Relaxed structures: MoRu2

The outermost plane of Ru on both faces of a (0001) film of MoRu2 was replaced by Fe, Co or Ni. The film has 6 atoms in its cell. They relaxed, at the in-plane lattice that an earlier step gave it.

A (0001) film of MoRu2, about 13 Å thick, relaxed in PBEsol (our DFT code):
6
Lattice="2.7266 0 0 -1.3633 2.3613 0 0 0 23.9103" pbc="T T F"
Ru 0 1.574 6.603
Mo 1.363 0.787 8.65
Ru 0 1.574 10.916
Ru 1.363 0.787 12.995
Mo 0 1.574 15.26
Ru 1.363 0.787 17.308

A (0001) film of MoRu2, about 13 Å thick, relaxed in vdW-DF3-opt1 (Quantum ESPRESSO):
6
Lattice="2.7266 0 0 -1.3633 2.3613 0 0 0 23.9103" pbc="T T F"
Ru 0 1.574 6.566
Mo 1.363 0.787 8.63
Ru 0 1.574 10.907
Ru 1.363 0.787 13.004
Mo 0 1.574 15.28
Ru 1.363 0.787 17.344

A (0001) film of MoRu2, about 13 Å thick, relaxed in r2SCAN (VASP):
6
Lattice="2.7266 0 0 -1.3633 2.3613 0 0 0 23.9103" pbc="T T F"
Ru 0 1.574 6.544
Mo 1.363 0.787 8.613
Ru 0 1.574 10.907
Ru 1.363 0.787 13.003
Mo 0 1.574 15.297
Ru 1.363 0.787 17.367

A (0001) film of MoRu2, about 13 Å thick, with Fe for the outermost Ru, spin-polarized, relaxed in PBEsol (our DFT code):
6
Lattice="2.7266 0 0 -1.3633 2.3613 0 0 0 23.7159" pbc="T T F"
Fe 0 1.574 6.476
Mo 1.363 0.787 8.631
Ru 0 1.574 10.775
Ru 1.363 0.787 12.94
Mo 0 1.574 15.085
Fe 1.363 0.787 17.24

A (0001) film of MoRu2, about 13 Å thick, with Fe for the outermost Ru, spin-polarized, relaxed in r2SCAN (VASP):
6
Lattice="2.7266 0 0 -1.3633 2.3613 0 0 0 23.7159" pbc="T T F"
Fe 0 1.574 6.343
Mo 1.363 0.787 8.609
Ru 0 1.574 10.75
Ru 1.363 0.787 12.966
Mo 0 1.574 15.107
Fe 1.363 0.787 17.373

A (0001) film of MoRu2, about 13 Å thick, with Co for the outermost Ru, spin-polarized, relaxed in PBEsol (our DFT code):
6
Lattice="2.7266 0 0 -1.3633 2.3613 0 0 0 23.7159" pbc="T T F"
Co 0 1.574 6.673
Mo 1.363 0.787 8.591
Ru 0 1.574 10.799
Ru 1.363 0.787 12.917
Mo 0 1.574 15.125
Co 1.363 0.787 17.043

A (0001) film of MoRu2, about 13 Å thick, with Co for the outermost Ru, spin-polarized, relaxed in r2SCAN (VASP) (doubtful):
6
Lattice="2.7266 0 0 -1.3633 2.3613 0 0 0 23.7159" pbc="T T F"
Co 0 1.574 6.557
Mo 1.363 0.787 8.587
Ru 0 1.574 10.763
Ru 1.363 0.787 12.953
Mo 0 1.574 15.128
Co 1.363 0.787 17.159

A (0001) film of MoRu2, about 13 Å thick, with Ni for the outermost Ru, relaxed in PBEsol (our DFT code):
6
Lattice="2.7266 0 0 -1.3633 2.3613 0 0 0 23.7159" pbc="T T F"
Ni 0 1.574 6.656
Mo 1.363 0.787 8.621
Ru 0 1.574 10.773
Ru 1.363 0.787 12.943
Mo 0 1.574 15.095
Ni 1.363 0.787 17.06

A (0001) film of MoRu2, about 13 Å thick, with Ni for the outermost Ru, relaxed in vdW-DF3-opt1 (Quantum ESPRESSO):
6
Lattice="2.7266 0 0 -1.3633 2.3613 0 0 0 23.7159" pbc="T T F"
Ni 0 1.574 6.627
Mo 1.363 0.787 8.599
Ru 0 1.574 10.766
Ru 1.363 0.787 12.95
Mo 0 1.574 15.117
Ni 1.363 0.787 17.089

A (0001) film of MoRu2, about 13 Å thick, with Ni for the outermost Ru, relaxed in r2SCAN (VASP):
6
Lattice="2.7266 0 0 -1.3633 2.3613 0 0 0 23.7159" pbc="T T F"
Ni 0 1.574 6.601
Mo 1.363 0.787 8.592
Ru 0 1.574 10.76
Ru 1.363 0.787 12.956
Mo 0 1.574 15.124
Ni 1.363 0.787 17.114
